Crystal record: TiNb3B4 (Cm)

TiNb3B4 was modelled from NbB (Cmcm) by replacing 25% of the Nb by Ti in an ordered pattern.

r2SCAN: meta-GGA DFT, gave the structure
HSE06: hybrid DFT, relaxed for itself
PBEsol: plane-wave DFT, relaxed for itself
SevenNet-l3i5: machine-learned potential, relaxed for itself

Computing times, on virtual CPUs of a shared AMD EPYC server
Method | k-points | One run
r2SCAN | 8×8×8 | 1.9 min on 1 CPU
PBEsol | 8×8×8 | 70 s on 1 CPU
HSE06 | 7×7×7 | 79 s on 4 CPUs
SevenNet-l3i5 | n/a | under 1 s on 1 CPU
One run is the wall time to compute the 8-atom cell from scratch, at fixed geometry with those k-points, plus any analysis of its bands, orbitals and charges, which differs between methods.

HSE06 tends to make a metal's bands too wide and its moments too large, so a GGA is often nearer to measurement. The density of states is a broadened average over interpolated bands, and can be 20% or more from the value at the Fermi level itself.

The crystal is monoclinic (Cm). Its primitive cell in POSCAR format:
TiNb3B4
1.0
3.285 0.0004 3.1339
-3.285 -0.0004 3.1339
1.6419 -4.3539 0
B Ti Nb
4 1 3
Direct
0.3447 0.9053 0.1147
0.8482 0.4018 0.1139
0.6536 0.0956 0.8837
0.1544 0.5964 0.8837
0.197 0.053 0.7129
0.6974 0.5526 0.7087
0.8028 0.9481 0.2912
0.3019 0.4472 0.2912

Property | r2SCAN | HSE06 | PBEsol | SevenNet-l3i5
Formation energy (eV/atom) | −0.878 | −0.952 | −0.872 | −0.807
Volume per atom (Å³) | 11.21 | 11.05 | 11.01 | 11.34
Bulk modulus (GPa) | n/a | 272 | 263 | 231
Density of states within 0.4 eV of E_F (states/eV per atom) | 0.27 | 0.21 | 0.29 | n/a
Shear modulus (GPa) | n/a | 218 | 206 | 137
Debye temperature from elasticity (K) | n/a | 824 | 802 | 662

It has no band gap in r2SCAN, and the states at the Fermi level are mainly Nb d and Ti d. It has none in HSE06 either.

At 0 K, r2SCAN finds no imaginary vibration at the zone centre. Its r2SCAN energy of mixing from NbB and TiB in the Cmcm structure is −14 meV/atom.